Relaxed structures: FeGe

A uniaxial stress strained FeGe along [11-20]. Positive strain is tensile. The atoms and the rest of the lattice relaxed, so that the only stress is the imposed one.

FeGe (P6/mmm), spin-polarized, relaxed in PBEsol (GPAW):
{"group": "P6/mmm", "cell": {"a": 4.913, "c": 3.989}, "sites": [["Fe", "3f", 0, 0.5, 0], ["Ge", "1a", 0, 0, 0], ["Ge", "2d", "1/3", "2/3", 0.5]]}

FeGe (P6/mmm), +0.8% uniaxial strain along [11-20], spin-polarized, relaxed in PBEsol (GPAW):
{"group": "Cmmm", "cell": {"a": 4.953, "b": 8.48, "c": 3.984}, "sites": [["Fe", "2b", 0, 0.5, 0], ["Fe", "4e", 0.25, 0.25, 0], ["Ge", "2a", 0, 0, 0], ["Ge", "4j", 0, 0.3326, 0.5]]}

FeGe (P6/mmm), +0.8% uniaxial strain along [11-20], spin-polarized, relaxed in r2SCAN (VASP) (doubtful):
{"group": "Cmmm", "cell": {"a": 5.027, "b": 8.614, "c": 4.107}, "sites": [["Fe", "2b", 0, 0.5, 0], ["Fe", "4e", 0.25, 0.25, 0], ["Ge", "2a", 0, 0, 0], ["Ge", "4j", 0, 0.3329, 0.5]]}

FeGe (P6/mmm), +1.6% uniaxial strain along [11-20], spin-polarized, relaxed in PBEsol (GPAW):
{"group": "Cmmm", "cell": {"a": 4.992, "b": 8.449, "c": 3.979}, "sites": [["Fe", "2b", 0, 0.5, 0], ["Fe", "4e", 0.25, 0.25, 0], ["Ge", "2a", 0, 0, 0], ["Ge", "4j", 0, 0.3319, 0.5]]}

FeGe (P6/mmm), +1.6% uniaxial strain along [11-20], spin-polarized, relaxed in r2SCAN (VASP) (doubtful):
{"group": "Cmmm", "cell": {"a": 5.067, "b": 8.59, "c": 4.102}, "sites": [["Fe", "2b", 0, 0.5, 0], ["Fe", "4e", 0.25, 0.25, 0], ["Ge", "2a", 0, 0, 0], ["Ge", "4j", 0, 0.3324, 0.5]]}

FeGe (P6/mmm), +2.4% uniaxial strain along [11-20], spin-polarized, relaxed in PBEsol (GPAW):
{"group": "Cmmm", "cell": {"a": 5.031, "b": 8.417, "c": 3.972}, "sites": [["Fe", "2b", 0, 0.5, 0], ["Fe", "4e", 0.25, 0.25, 0], ["Ge", "2a", 0, 0, 0], ["Ge", "4j", 0, 0.3311, 0.5]]}

FeGe (P6/mmm), +2.4% uniaxial strain along [11-20], spin-polarized, relaxed in r2SCAN (VASP) (doubtful):
{"group": "Cmmm", "cell": {"a": 5.107, "b": 8.567, "c": 4.098}, "sites": [["Fe", "2b", 0, 0.5, 0], ["Fe", "4e", 0.25, 0.25, 0], ["Ge", "2a", 0, 0, 0], ["Ge", "4j", 0, 0.3319, 0.5]]}

FeGe (P6/mmm), +2.4% uniaxial strain along [11-20], other dimensions held, spin-polarized, relaxed in PBEsol (GPAW):
{"group": "Cmmm", "cell": {"a": 5.031, "b": 8.51, "c": 3.989}, "sites": [["Fe", "2b", 0, 0.5, 0], ["Fe", "4e", 0.25, 0.25, 0], ["Ge", "2a", 0, 0, 0], ["Ge", "4j", 0, 0.3319, 0.5]]}

FeGe (P6/mmm), +2.4% uniaxial strain along [11-20], other dimensions held, spin-polarized, relaxed in r2SCAN (VASP) (doubtful):
{"group": "Cmmm", "cell": {"a": 5.107, "b": 8.638, "c": 4.111}, "sites": [["Fe", "2b", 0, 0.5, 0], ["Fe", "4e", 0.25, 0.25, 0], ["Ge", "2a", 0, 0, 0], ["Ge", "4j", 0, 0.3324, 0.5]]}
